Trigonal Na2CoGeO4 from first principles

Na2CoGeO4 was built from Na2NiGeO4 (P-3m1; itself made from AgCoO2 by substitution) by replacing Ni by Co.

PBEsol: plane-wave DFT (VASP), gave the structure
PET-OMat-S: machine-learned potential, relaxed for itself

Computing times, on virtual CPUs of a shared server
Method | k-points | One run
PBEsol (VASP) | 14×14×3 | 3.3 min on 2 CPUs
PET-OMat-S | n/a | under 1 s on 1 CPU
One run is the wall time to compute the 8-atom cell from scratch, at fixed geometry with those k-points, plus any analysis of its bands, orbitals and charges, which differs between methods.

A machine-learned potential finds that this structure, once disturbed, distorts and gains at least 321 meV per atom. The density of states is a broadened average over interpolated bands, and can be 20% or more from the value at the Fermi level itself. The properties listed below are for a state with no moment on Co.

The crystal is trigonal (P-3m1). Its primitive cell in POSCAR format:
Na2CoGeO4
1.0
2.9837 0 0
-1.4919 2.584 0
0 0 12.8659
O Na Co Ge
4 2 1 1
Direct
0.6667 0.3333 0.5695
0.3333 0.6667 0.4305
0.6667 0.3333 0.9212
0.3333 0.6667 0.0788
0.6667 0.3333 0.7358
0.3333 0.6667 0.2642
0 0 0.5
0 0 0

Property | PBEsol | PET-OMat-S
Formation energy (eV/atom) | −1.089 | n/a
Volume per atom (Å³) | 12.40 | 12.86
Density of states at E_F (states/eV per atom) | 0.39 | n/a

It has no band gap in PBEsol.

At 0 K, PET-OMat-S finds it unstable against strain.